Relaxed structures: PbHgTe2

Sheets with different numbers of (0001) layers were taken from layered PbHgTe2, stacked as in the bulk. Indices refer to the conventional cell of the ordered crystal (R3m). Each sheet stands free in vacuum, and its atoms and in-plane lattice relaxed.

PbHgTe2 (R3m), relaxed in r2SCAN+D3(BJ) (VASP):
{"group": "R3m", "cell": {"a": 4.566, "c": 25.42}, "sites": [["Hg", "3a", 0, 0, 0.8764], ["Pb", "3a", 0, 0, 0.9964], ["Te", "3a", 0, 0, 0.1802], ["Te", "3a", 0, 0, 0.3893]]}

PbHgTe2 (R3m), relaxed in PBE+D3(BJ) (Quantum ESPRESSO):
{"group": "R3m", "cell": {"a": 4.573, "c": 24.814}, "sites": [["Hg", "3a", 0, 0, 0.8758], ["Pb", "3a", 0, 0, 0.9977], ["Te", "3a", 0, 0, 0.1761], ["Te", "3a", 0, 0, 0.3927]]}

A sheet of PbHgTe2 (R3m), 1 layer, relaxed in r2SCAN+D3(BJ) (VASP):
4
Lattice="4.5505 0 0 -2.2752 3.9408 0 0 0 18.3702" pbc="T T F"
Te 2.275 1.314 6.501
Pb 0 0 8.023
Hg 0 0 11.084
Te 2.275 1.314 11.868

A sheet of PbHgTe2 (R3m), 1 layer, relaxed in PBE+D3(BJ) (Quantum ESPRESSO):
4
Lattice="4.5643 0 0 -2.2822 3.9528 0 0 0 18.3702" pbc="T T F"
Te 2.282 1.318 6.485
Pb 0 0 8.018
Hg 0 0 11.071
Te 2.282 1.318 11.902

A sheet of PbHgTe2 (R3m), 2 layers, relaxed in r2SCAN+D3(BJ) (VASP):
8
Lattice="4.556 0 0 -2.278 3.9457 0 0 0 26.662" pbc="T T F"
Te 2.278 1.315 6.398
Pb 0 0 7.913
Hg 0 0 10.966
Te 2.278 1.315 11.737
Te 0 2.63 14.914
Pb 2.278 1.315 16.433
Hg 2.278 1.315 19.49
Te 0 2.63 20.27

A sheet of PbHgTe2 (R3m), 2 layers, relaxed in PBE+D3(BJ) (Quantum ESPRESSO):
8
Lattice="4.571 0 0 -2.2855 3.9586 0 0 0 26.662" pbc="T T F"
Te 2.286 1.32 6.497
Pb 0 0 8.021
Hg 0 0 11.058
Te 2.286 1.32 11.877
Te 0 2.639 14.787
Pb 2.286 1.32 16.321
Hg 2.286 1.32 19.366
Te 0 2.639 20.193

A sheet of PbHgTe2 (R3m), 3 layers, relaxed in r2SCAN+D3(BJ) (VASP):
12
Lattice="4.5583 0 0 -2.2792 3.9476 0 0 0 34.9539" pbc="T T F"
Te 2.279 1.316 6.306
Pb 0 0 7.82
Hg 0 0 10.872
Te 2.279 1.316 11.64
Te 0 2.632 14.808
Pb 2.279 1.316 16.322
Hg 2.279 1.316 19.366
Te 0 2.632 20.136
Te 0 0 23.304
Pb 0 2.632 24.822
Hg 0 2.632 27.878
Te 0 0 28.657

A sheet of PbHgTe2 (R3m), 3 layers, relaxed in PBE+D3(BJ) (Quantum ESPRESSO):
12
Lattice="4.5792 0 0 -2.2896 3.9657 0 0 0 34.9539" pbc="T T F"
Te 2.29 1.322 6.528
Pb 0 0 8.048
Hg 0 0 11.086
Te 2.29 1.322 11.898
Te 0 2.644 14.795
Pb 2.29 1.322 16.32
Hg 2.29 1.322 19.346
Te 0 2.644 20.162
Te 0 0 23.062
Pb 0 2.644 24.591
Hg 0 2.644 27.639
Te 0 0 28.458
